Relaxed structures: SiC

Biaxial strain was applied to SiC in the (001) plane. Positive strain is tensile. The atoms and the rest of the lattice relaxed, so that the only stress is the imposed one.

SiC (F-43m), -0.5% biaxial strain in the (001) plane, relaxed in PBEsol (GPAW):
{"group": "I-4m2", "cell": {"a": 3.071, "c": 4.38}, "sites": [["C", "2a", 0, 0, 0], ["Si", "2d", 0, 0.5, 0.75]]}

SiC (F-43m), -0.5% biaxial strain in the (001) plane, relaxed in PBE+D3(BJ) (CP2K):
{"group": "I-4m2", "cell": {"a": 3.056, "c": 4.358}, "sites": [["C", "2a", 0, 0, 0], ["Si", "2d", 0, 0.5, 0.75]]}

SiC (F-43m), +0.5% biaxial strain in the (001) plane, relaxed in PBEsol (GPAW):
{"group": "I-4m2", "cell": {"a": 3.102, "c": 4.349}, "sites": [["C", "2a", 0, 0, 0], ["Si", "2c", 0, 0.5, 0.25]]}

SiC (F-43m), +0.5% biaxial strain in the (001) plane, relaxed in PBE+D3(BJ) (CP2K):
{"group": "I-4m2", "cell": {"a": 3.087, "c": 4.329}, "sites": [["C", "2a", 0, 0, 0], ["Si", "2d", 0, 0.5, 0.75]]}

SiC (F-43m), +1% biaxial strain in the (001) plane, relaxed in PBEsol (GPAW):
{"group": "I-4m2", "cell": {"a": 3.117, "c": 4.333}, "sites": [["C", "2a", 0, 0, 0], ["Si", "2d", 0, 0.5, 0.75]]}

SiC (F-43m), +1% biaxial strain in the (001) plane, relaxed in PBE+D3(BJ) (CP2K):
{"group": "I-4m2", "cell": {"a": 3.102, "c": 4.315}, "sites": [["C", "2a", 0, 0, 0], ["Si", "2d", 0, 0.5, 0.75]]}

SiC (F-43m), +1% biaxial strain in the (001) plane, other dimensions held, relaxed in PBEsol (GPAW):
{"group": "I-4m2", "cell": {"a": 3.117, "c": 4.364}, "sites": [["C", "2a", 0, 0, 0], ["Si", "2d", 0, 0.5, 0.75]]}

SiC (F-43m), +1% biaxial strain in the (001) plane, other dimensions held, relaxed in PBE+D3(BJ) (CP2K):
{"group": "I-4m2", "cell": {"a": 3.102, "c": 4.344}, "sites": [["C", "2a", 0, 0, 0], ["Si", "2d", 0, 0.5, 0.75]]}
